Relaxed structures: WO3

One point defect at a time was put into WO3: O vacancy; W vacancy; H interstitial. The perfect cell has 32 atoms. Its lattice was held, and the atoms relaxed.

A neutral O vacancy in WO3 (Pm-3m), 32-atom cell, spin-polarized, relaxed in PBE (Quantum ESPRESSO):
{"group": "P4/mmm", "cell": {"a": 7.648, "c": 7.648}, "sites": [["O", "1b", 0, 0, 0.5], ["O", "1c", 0.5, 0.5, 0], ["O", "1d", 0.5, 0.5, 0.5], ["O", "2e", 0, 0.5, 0.5], ["O", "2f", 0, 0.5, 0], ["O", "8s", 0, 0.2445, 0.2389], ["O", "8t", 0.2487, 0.5, 0.25], ["W", "2g", 0, 0, 0.2639], ["W", "2h", 0.5, 0.5, 0.2501], ["W", "4i", 0, 0.5, 0.2479]]}

A neutral W vacancy in WO3 (Pm-3m), 32-atom cell, spin-polarized, relaxed in PBE (Quantum ESPRESSO):
{"group": "Pm-3m", "cell": {"a": 7.648}, "sites": [["O", "6e", 0, 0, 0.2537], ["O", "6f", 0.25, 0.5, 0.5], ["O", "12h", 0, 0.2512, 0.5], ["W", "1b", 0.5, 0.5, 0.5], ["W", "3c", 0, 0.5, 0.5], ["W", "3d", 0, 0, 0.5]]}

A neutral H interstitial in WO3 (Pm-3m), 32-atom cell, spin-polarized, relaxed in PBE (Quantum ESPRESSO):
{"group": "Pm-3m", "cell": {"a": 7.648}, "sites": [["H", "1a", 0, 0, 0], ["O", "12i", 0, 0.2505, 0.2505], ["O", "12j", 0.2502, 0.2502, 0.5], ["W", "8g", 0.2501, 0.2501, 0.2501]]}
